Relaxed structures: Ru2AlSi

A uniaxial stress strained Ru2AlSi along [110]. Positive strain is tensile. Indices refer to the conventional cell of the ordered crystal (Fm-3m). The atoms and the rest of the lattice relaxed, so that the only stress is the imposed one.

Ru2AlSi (Fm-3m), relaxed in r2SCAN:
{"group": "Fm-3m", "cell": {"a": 5.869}, "sites": [["Al", "4a", 0, 0, 0], ["Ru", "8c", 0.25, 0.25, 0.25], ["Si", "4b", 0, 0, 0.5]]}

Ru2AlSi (Fm-3m), relaxed in PBEsol:
{"group": "Fm-3m", "cell": {"a": 5.86}, "sites": [["Al", "4a", 0, 0, 0], ["Ru", "8c", 0.25, 0.25, 0.25], ["Si", "4b", 0, 0, 0.5]]}

Ru2AlSi (Fm-3m), relaxed in HSE06:
{"group": "Fm-3m", "cell": {"a": 5.848}, "sites": [["Al", "4a", 0, 0, 0], ["Ru", "8c", 0.25, 0.25, 0.25], ["Si", "4b", 0, 0, 0.5]]}

Ru2AlSi (Fm-3m), -0.5% uniaxial strain along [110], relaxed in r2SCAN:
{"group": "Immm", "cell": {"a": 4.129, "b": 4.157, "c": 5.876}, "sites": [["Al", "2a", 0, 0, 0], ["Ru", "4j", 0, 0.5, 0.2496], ["Si", "2c", 0, 0, 0.5]]}

Ru2AlSi (Fm-3m), -0.5% uniaxial strain along [110], relaxed in PBEsol:
{"group": "Immm", "cell": {"a": 4.123, "b": 4.151, "c": 5.867}, "sites": [["Al", "2a", 0, 0, 0], ["Ru", "4j", 0, 0.5, 0.2495], ["Si", "2c", 0, 0, 0.5]]}

Ru2AlSi (Fm-3m), -0.5% uniaxial strain along [110], relaxed in HSE06:
{"group": "Immm", "cell": {"a": 4.114, "b": 4.145, "c": 5.852}, "sites": [["Al", "2a", 0, 0, 0], ["Ru", "4j", 0, 0.5, 0.2496], ["Si", "2c", 0, 0, 0.5]]}

Ru2AlSi (Fm-3m), +0.5% uniaxial strain along [110], relaxed in r2SCAN:
{"group": "Immm", "cell": {"a": 4.143, "b": 4.171, "c": 5.863}, "sites": [["Al", "2a", 0, 0, 0], ["Ru", "4j", 0, 0.5, 0.2496], ["Si", "2c", 0, 0, 0.5]]}

Ru2AlSi (Fm-3m), +0.5% uniaxial strain along [110], relaxed in PBEsol:
{"group": "Immm", "cell": {"a": 4.136, "b": 4.164, "c": 5.854}, "sites": [["Al", "2a", 0, 0, 0], ["Ru", "4j", 0, 0.5, 0.2495], ["Si", "2c", 0, 0, 0.5]]}

Ru2AlSi (Fm-3m), +0.5% uniaxial strain along [110], relaxed in HSE06:
{"group": "Immm", "cell": {"a": 4.125, "b": 4.156, "c": 5.843}, "sites": [["Al", "2a", 0, 0, 0], ["Ru", "4j", 0, 0.5, 0.2496], ["Si", "2c", 0, 0, 0.5]]}

Ru2AlSi (Fm-3m), +1% uniaxial strain along [110], relaxed in r2SCAN:
{"group": "Immm", "cell": {"a": 4.136, "b": 4.192, "c": 5.857}, "sites": [["Al", "2a", 0, 0, 0], ["Ru", "4j", 0, 0.5, 0.2492], ["Si", "2c", 0, 0, 0.5]]}

Ru2AlSi (Fm-3m), +1% uniaxial strain along [110], relaxed in PBEsol:
{"group": "Immm", "cell": {"a": 4.129, "b": 4.185, "c": 5.848}, "sites": [["Al", "2a", 0, 0, 0], ["Ru", "4j", 0, 0.5, 0.249], ["Si", "2c", 0, 0, 0.5]]}

Ru2AlSi (Fm-3m), +1% uniaxial strain along [110], relaxed in HSE06:
{"group": "Immm", "cell": {"a": 4.116, "b": 4.176, "c": 5.839}, "sites": [["Al", "2a", 0, 0, 0], ["Ru", "4j", 0, 0.5, 0.2492], ["Si", "2c", 0, 0, 0.5]]}

Ru2AlSi (Fm-3m), +1% uniaxial strain along [110], other dimensions held, relaxed in r2SCAN:
{"group": "Immm", "cell": {"a": 4.15, "b": 4.192, "c": 5.869}, "sites": [["Al", "2a", 0, 0, 0], ["Ru", "4j", 0, 0.5, 0.2494], ["Si", "2c", 0, 0, 0.5]]}

Ru2AlSi (Fm-3m), +1% uniaxial strain along [110], other dimensions held, relaxed in PBEsol:
{"group": "Immm", "cell": {"a": 4.144, "b": 4.185, "c": 5.86}, "sites": [["Al", "2a", 0, 0, 0], ["Ru", "4j", 0, 0.5, 0.2492], ["Si", "2c", 0, 0, 0.5]]}

Ru2AlSi (Fm-3m), +1% uniaxial strain along [110], other dimensions held, relaxed in HSE06:
{"group": "Immm", "cell": {"a": 4.135, "b": 4.176, "c": 5.848}, "sites": [["Al", "2a", 0, 0, 0], ["Ru", "4j", 0, 0.5, 0.2495], ["Si", "2c", 0, 0, 0.5]]}
